Relaxed structures: Sr2RuSnO6

A uniaxial stress strained Sr2RuSnO6 along [100]. Positive strain is tensile. The atoms and the rest of the lattice relaxed, so that the only stress is the imposed one.

Sr2RuSnO6 (I4/m), -2.4% uniaxial strain along [100], spin-polarized, not the ground state, relaxed in PBE (VASP):
{"group": "C2/m", "cell": {"a": 7.957, "b": 8.248, "c": 5.539, "beta": 134.04}, "sites": [["O", "4g", 0, 0.243, 0], ["O", "4i", 0.191, 0, 0.497], ["O", "4i", 0.196, 0.5, 0.8833], ["Ru", "2a", 0, 0, 0], ["Sn", "2b", 0, 0.5, 0], ["Sr", "4h", 0, 0.2487, 0.5]]}

Sr2RuSnO6 (I4/m), -1.2% uniaxial strain along [100], spin-polarized, not the ground state, relaxed in PBE (VASP):
{"group": "C2/m", "cell": {"a": 7.992, "b": 8.22, "c": 5.608, "beta": 134.52}, "sites": [["O", "4g", 0, 0.2425, 0], ["O", "4i", 0.1912, 0, 0.4961], ["O", "4i", 0.196, 0.5, 0.8854], ["Ru", "2a", 0, 0, 0], ["Sn", "2b", 0, 0.5, 0], ["Sr", "4h", 0, 0.2494, 0.5]]}

Sr2RuSnO6 (I4/m), +1.2% uniaxial strain along [100], spin-polarized, not the ground state, relaxed in PBE (VASP):
{"group": "C2/m", "cell": {"a": 8.053, "b": 8.174, "c": 5.65, "beta": 134.5}, "sites": [["O", "4g", 0, 0.2421, 0], ["O", "4i", 0.1928, 0, 0.4965], ["O", "4i", 0.197, 0.5, 0.888], ["Ru", "2a", 0, 0, 0], ["Sn", "2b", 0, 0.5, 0], ["Sr", "4h", 0, 0.2494, 0.5]]}

Sr2RuSnO6 (I4/m), +2.4% uniaxial strain along [100], spin-polarized, not the ground state, relaxed in PBE (VASP):
{"group": "C2/m", "cell": {"a": 8.084, "b": 8.15, "c": 5.632, "beta": 134.04}, "sites": [["O", "4g", 0, 0.2416, 0], ["O", "4i", 0.1945, 0, 0.4983], ["O", "4i", 0.1975, 0.5, 0.8884], ["Ru", "2a", 0, 0, 0], ["Sn", "2b", 0, 0.5, 0], ["Sr", "4h", 0, 0.2488, 0.5]]}

Sr2RuSnO6 (I4/m), +2.4% uniaxial strain along [100], other dimensions held, spin-polarized, not the ground state, relaxed in PBE (VASP):
{"group": "C2/m", "cell": {"a": 8.124, "b": 8.195, "c": 5.676, "beta": 134.32}, "sites": [["O", "4g", 0, 0.241, 0], ["O", "4i", 0.1939, 0, 0.8899], ["O", "4i", 0.1972, 0.5, 0.5058], ["Ru", "2a", 0, 0, 0], ["Sn", "2b", 0, 0.5, 0], ["Sr", "4h", 0, 0.249, 0.5]]}
